Crystal record: CaGaH5 (F-43m)

CaGaH5 was derived from BaGaH5 (F-43m) by replacing Ba by Ca.

Method
The geometry is from HSE06 (VASP, 520 eV cutoff) under symmetry constraints. Single-point runs followed with RPA@r2SCAN (VASP). Values from r2SCAN (VASP) follow a separate relaxation.

Computing times, on virtual CPUs of a shared Intel Xeon server
Method | k-points | One run
HSE06 (VASP) | 4×4×4 | not given
r2SCAN (VASP) | 6×6×6 | not given
MS2 (GPAW) | 6×6×6 | 26 s on 2 CPUs
TASK (VASP) | 6×6×6 | not given
Hartree-Fock (VASP) | 4×4×4 | not given
RPA@r2SCAN (VASP) | n/a | not given
HSE06+BSE (VASP) | 10×10×10 | not given
One run is the wall time to compute the 7-atom cell from scratch, at fixed geometry with those k-points, plus any analysis of its bands, orbitals and charges, which differs between methods. Semilocal runs correct the energies, forces and stresses of HSE06 (VASP) and Hartree-Fock (VASP) for a coarse k-mesh, and a single run's time leaves them out. The time of a method with +BSE in its name includes its semilocal bands and screening, but not the run whose gap it borrows. The RPA's time for a cell covers about twenty starts of its program, on the primitive cell and several k-meshes, which count as one run.

A machine-learned potential finds that this structure, once disturbed, distorts and gains at least 74 meV per atom. The RPA's numerical error is about 5 meV per atom in a crystal with a clear gap and 15 in one without, or at times three times that, so it doesn't resolve smaller differences. The HSE06 k-mesh is coarse, which can put its gap about 0.05 eV off.

Structure
The crystal is cubic (F-43m). Its primitive cell in extended XYZ format, in Å:
7
Lattice="0 3.25 3.25 3.25 0 3.25 3.25 3.25 0" pbc="T T T"
H 4.875 4.875 4.875
H 4.163 2.336 4.163
H 4.163 4.163 2.336
H 2.336 2.336 2.336
H 2.336 4.163 4.163
Ga 3.25 3.25 3.25
Ca 0 0 0

Stability
At 0 K, HSE06 finds it unstable, with imaginary vibration at the zone centre (down to 100i cm⁻¹).

Properties
Property | HSE06 | r2SCAN | RPA@r2SCAN
Band gap (eV) | 3.68 | 3.02 | n/a
Formation energy (eV/atom) | −0.104 | −0.142 | −0.095
Volume per atom (Å³) | 9.81 | 9.78 | n/a
Harmonic-mean electron mass (m_e) | n/a | 0.432 | n/a
Harmonic-mean hole mass (m_e) | n/a | 0.48 | n/a

In HSE06 the gap is indirect; the valence edge is mainly H s. Hartree-Fock typically makes a semiconductor's gap 5.9 eV too wide. Hartree-Fock in the program VASP disagrees on the band gap, giving 10.13 eV. The machine-learned potential PET-OMAD-S+D3(BJ) disagrees on the volume per atom, giving 8.79 Å³. Excitons were added by the Bethe-Salpeter equation (HSE06+BSE, in VASP), on r2SCAN bands moved rigidly to the gap of HSE06. The equation's k-mesh and limited bands can put its refractive index 5% off, or 10% near the absorption edge. HSE06's gap is often 1 to 3 eV too narrow in a wide-gap crystal, and about 1 eV in a thin film, which puts the excitons too low by as much, and an index up to 15% too high. In HSE06+BSE, the mean refractive index at 589 nm is 2.64.